Relaxed structures: Tl2MnGeCl6

One point defect at a time was put into Tl2MnGeCl6: Ge-on-Tl antisite; Cl interstitial. The perfect cell has 30 atoms. Its lattice was held, and the atoms relaxed.

Tl2MnGeCl6 (R-3), spin-polarized, not the ground state, relaxed in r2SCAN:
{"group": "R-3", "cell": {"a": 7.26, "c": 17.416}, "sites": [["Cl", "18f", 0.0104, 0.5585, 0.7488], ["Ge", "3b", 0, 0, 0.5], ["Mn", "3a", 0, 0, 0], ["Tl", "6c", 0, 0, 0.2469]]}

A neutral Ge-on-Tl antisite in Tl2MnGeCl6 (R-3), 30-atom cell, spin-polarized, not the ground state, relaxed in r2SCAN:
30
Lattice="-3.6299 -6.2871 0 3.6299 -6.2871 0 0 0 17.416" pbc="T T T"
Tl 0 -4.191 1.164
Cl -0.417 -10.407 1.454
Cl 1.962 -7.732 1.454
Cl -1.545 -7.009 1.454
Ge 0 -8.383 2.742
Cl 1.092 -6.016 4.411
Cl -2.126 -4.225 4.411
Cl 1.034 -2.333 4.411
Ge 0 0 4.928
Mn 0 -4.191 5.714
Cl -1.225 -5.636 7.366
Cl 1.864 -4.53 7.366
Cl -0.638 -2.408 7.366
Tl 0 -8.383 7.812
Ge 0 0 7.776
Cl 0.4 -10.429 10.218
Cl -1.972 -7.706 10.218
Cl 1.572 -7.013 10.218
Tl 0 -4.191 10.222
Mn 0 -8.383 11.506
Tl 0 0 12.523
Cl -1.599 -9.711 13.093
Cl 1.95 -9.103 13.093
Cl -0.351 -6.334 13.093
Ge 0 -4.191 14.409
Tl 0 -8.383 15.778
Cl 1.65 -5.61 16.131
Cl -2.053 -4.911 16.131
Cl 0.403 -2.053 16.131
Mn 0 0 17.354

A neutral Ge-on-Tl antisite in Tl2MnGeCl6 (R-3), 30-atom cell, spin-polarized, not the ground state, relaxed in PBEsol:
30
Lattice="-3.5862 -6.2114 0 3.5862 -6.2114 0 0 0 17.1056" pbc="T T T"
Tl 0 -4.141 1.109
Cl -0.423 -10.321 1.417
Cl 1.977 -7.629 1.417
Cl -1.554 -6.896 1.417
Ge 0 -8.282 2.745
Cl 1.016 -6.023 4.379
Cl -2.137 -4.08 4.379
Cl 1.122 -2.32 4.379
Ge 0 0 4.948
Mn 0 -4.141 5.594
Cl -1.223 -5.559 7.23
Cl 1.839 -4.491 7.23
Cl -0.617 -2.373 7.23
Tl 0 -8.282 7.575
Ge 0 0 7.871
Cl 0.407 -10.302 9.989
Cl -1.953 -7.624 9.989
Cl 1.546 -6.92 9.989
Tl 0 -4.141 10.025
Mn 0 -8.282 11.29
Tl 0 0 12.299
Cl -1.544 -9.607 12.822
Cl 1.92 -8.957 12.822
Cl -0.375 -6.282 12.822
Ge 0 -4.141 14.185
Tl 0 -8.282 15.465
Cl 1.636 -5.548 15.81
Cl -2.037 -4.854 15.81
Cl 0.401 -2.02 15.81
Mn 0 0 17.09

A neutral Cl interstitial in Tl2MnGeCl6 (R-3), 30-atom cell, spin-polarized, not the ground state, relaxed in r2SCAN:
31
Lattice="-3.6299 -6.2871 0 3.6299 -6.2871 0 0 0 17.416" pbc="T T T"
Mn -3.534 -6.236 0.12
Cl 1.898 -7.609 1.358
Cl -1.779 -7.227 1.46
Cl -0.165 -10.722 1.647
Tl 0.217 -4.127 1.573
Ge 0.124 -8.352 2.905
Cl 0.292 -6.297 4.239
Cl -1.794 -3.425 4.172
Cl 1.628 -3.007 4.331
Tl 3.597 -6.336 4.68
Mn 0.016 -4.11 5.841
Tl 0.115 -8.597 6.769
Cl -1.722 -5.425 7.033
Cl -0.499 -2.068 6.986
Cl 1.784 -5.019 7.153
Cl -1.753 -8.096 9.05
Ge -3.248 -6.074 9.179
Cl 0.693 -9.874 9.641
Tl 0.148 -4.178 9.87
Cl 1.568 -6.851 10.72
Mn -0.423 -8.125 11.13
Cl -2.053 -6.098 11.298
Cl -1.72 -9.569 12.49
Cl 1.742 -9.536 13.348
Tl 3.03 -6.304 13.453
Cl -0.187 -6.466 13.791
Ge -0.179 -4.215 14.574
Cl 0.328 -1.745 16.032
Tl -0.092 -8.522 16.159
Cl 2.037 -5.175 16.252
Cl -1.67 -4.809 16.406

A neutral Cl interstitial in Tl2MnGeCl6 (R-3), 30-atom cell, spin-polarized, not the ground state, relaxed in PBEsol:
31
Lattice="-3.5862 -6.2114 0 3.5862 -6.2114 0 0 0 17.1056" pbc="T T T"
Mn -3.486 -6.229 0.097
Cl -1.564 -6.963 1.361
Tl 0.103 -4.138 1.431
Cl -0.161 -10.388 1.455
Cl 2.156 -7.489 1.531
Ge 0.068 -8.306 2.876
Cl -1.834 -3.5 4.176
Cl 1.6 -2.89 4.174
Cl 0.293 -6.112 4.276
Tl 3.522 -6.231 4.617
Mn -0.002 -4.119 5.695
Tl 0.07 -8.422 6.743
Cl -0.445 -2.105 6.831
Cl -1.656 -5.371 7.018
Cl 1.808 -4.853 7.006
Cl -1.801 -7.995 9.037
Ge -3.302 -5.96 9.031
Cl 0.592 -9.695 9.55
Tl 0.03 -4.089 9.719
Cl 1.523 -6.719 10.402
Mn -0.439 -7.905 11.111
Cl -2.111 -5.955 11.158
Cl 1.898 -3.292 12.341
Cl -1.67 -3.088 12.919
Cl -0.093 -6.592 13.345
Tl 2.996 -6.317 13.286
Ge -0.07 -4.16 14.204
Cl -1.862 -4.88 15.846
Cl 0.38 -1.96 15.781
Tl 0.063 -8.3 15.918
Cl 1.812 -5.412 16.025
